Mg4Ge2SnSiN8 (P1)

This crystal was built from Mg2GeSiN4 (Pc; itself made from MgSiN2 by substitution) by replacing 50% of the Si by Sn in an ordered pattern.

Method
Structure relaxed by PBE in the program VASP. Also run on that structure: the hybrid HSE06@PBE (GPAW). Relaxed separately: the machine-learned potential PET-MAD-S 1.6.

Computing times, on virtual CPUs of a shared server
Method | k-points | One run
PBE (VASP) | 7×5×4 | not given
GLLB-SC (GPAW) | 7×5×4 | 3.5 min on 8 CPUs
HSE06@PBE (GPAW) | 4×3×2 | 4.1 min on 8 CPUs
PET-MAD-S 1.6 | n/a | under 1 s on 1 CPU
One run is the wall time to compute the 16-atom cell from scratch, at fixed geometry with those k-points, plus any analysis of its bands, orbitals and charges, which differs between methods.

Properties
Property | PBE | HSE06@PBE | PET-MAD-S 1.6
Band gap (eV) | 2.43 | 3.68 | n/a
Formation energy (eV/atom) | −0.658 | n/a | −0.841
Volume per atom (Å³) | 12.27 | n/a | 11.99
Bulk modulus (GPa) | n/a | n/a | 152

In PBE the gap is nearly direct; the valence edge is mainly N p. Local-orbital LDA in the program SIESTA disagrees on the formation energy, giving −1.084 eV/atom.

Stability
At 0 K, PET-MAD-S 1.6 finds no imaginary vibration in a supercell of 64 atoms. Its PBE energy of mixing from Mg2GeSiN4 and Mg2GeSnN4 in the Pc structure is +19 meV/atom.

Structure
The crystal is triclinic (P1). Its primitive cell in extended XYZ format, in Å:
16
Lattice="5.2334 -0.0008 0.0003 -0.0009 5.5898 -0.0086 -5.2329 -0.0096 6.7084" pbc="T T T"
N 2.087 0.871 1.074
N -0.542 1.772 5.754
N -0.561 4.792 4.148
N 2.066 3.52 2.367
N 1.871 1.118 3.975
N -3.169 3.878 5.979
N 4.49 4.602 0.857
N -0.87 1.776 2.65
Mg -0.046 0.937 0.908
Mg -2.661 4.69 4.098
Mg -2.665 1.812 5.884
Mg -0.035 3.671 2.514
Sn -0.015 3.771 5.849
Si 2.594 1.817 2.513
Ge 2.626 4.623 0.907
Ge -0.023 0.985 4.123